Relaxed structures: TiPd3

In TiPd3, every Ti atom was replaced by Mg, Sc or Lu. Each began in the structure of TiPd3, and the atoms and the lattice relaxed within its symmetry.

TiPd3 (Pm-3m), relaxed in rev-vdW-DF2 (CP2K):
{"group": "Pm-3m", "cell": {"a": 3.905}, "sites": [["Pd", "3c", 0, 0.5, 0.5], ["Ti", "1a", 0, 0, 0]]}

MgPd3 (Pm-3m), relaxed in PBEsol (VASP):
{"group": "Pm-3m", "cell": {"a": 3.906}, "sites": [["Mg", "1a", 0, 0, 0], ["Pd", "3c", 0, 0.5, 0.5]]}

MgPd3 (Pm-3m), relaxed in LDA (GPAW):
{"group": "Pm-3m", "cell": {"a": 3.866}, "sites": [["Mg", "1a", 0, 0, 0], ["Pd", "3c", 0, 0.5, 0.5]]}

MgPd3 (Pm-3m), relaxed in rev-vdW-DF2 (CP2K):
{"group": "Pm-3m", "cell": {"a": 3.961}, "sites": [["Mg", "1a", 0, 0, 0], ["Pd", "3c", 0, 0.5, 0.5]]}

ScPd3 (Pm-3m), relaxed in LDA (GPAW):
{"group": "Pm-3m", "cell": {"a": 3.904}, "sites": [["Pd", "3c", 0, 0.5, 0.5], ["Sc", "1a", 0, 0, 0]]}

ScPd3 (Pm-3m), relaxed in r2SCAN (VASP):
{"group": "Pm-3m", "cell": {"a": 3.981}, "sites": [["Pd", "3c", 0, 0.5, 0.5], ["Sc", "1a", 0, 0, 0]]}

ScPd3 (Pm-3m), relaxed in rev-vdW-DF2 (CP2K):
{"group": "Pm-3m", "cell": {"a": 3.983}, "sites": [["Pd", "3c", 0, 0.5, 0.5], ["Sc", "1a", 0, 0, 0]]}

ScPd3 (Pm-3m), held on the lattice of TiPd3, relaxed in PBEsol (VASP):
{"group": "Pm-3m", "cell": {"a": 3.866}, "sites": [["Pd", "3c", 0, 0.5, 0.5], ["Sc", "1a", 0, 0, 0]]}

ScPd3 (Pm-3m), held on the lattice of TiPd3, relaxed in LDA (GPAW):
{"group": "Pm-3m", "cell": {"a": 3.833}, "sites": [["Pd", "3c", 0, 0.5, 0.5], ["Sc", "1a", 0, 0, 0]]}

ScPd3 (Pm-3m), held on the lattice of TiPd3, relaxed in r2SCAN (VASP):
{"group": "Pm-3m", "cell": {"a": 3.898}, "sites": [["Pd", "3c", 0, 0.5, 0.5], ["Sc", "1a", 0, 0, 0]]}

ScPd3 (Pm-3m), held on the lattice of TiPd3, relaxed in rev-vdW-DF2 (CP2K):
{"group": "Pm-3m", "cell": {"a": 3.905}, "sites": [["Pd", "3c", 0, 0.5, 0.5], ["Sc", "1a", 0, 0, 0]]}
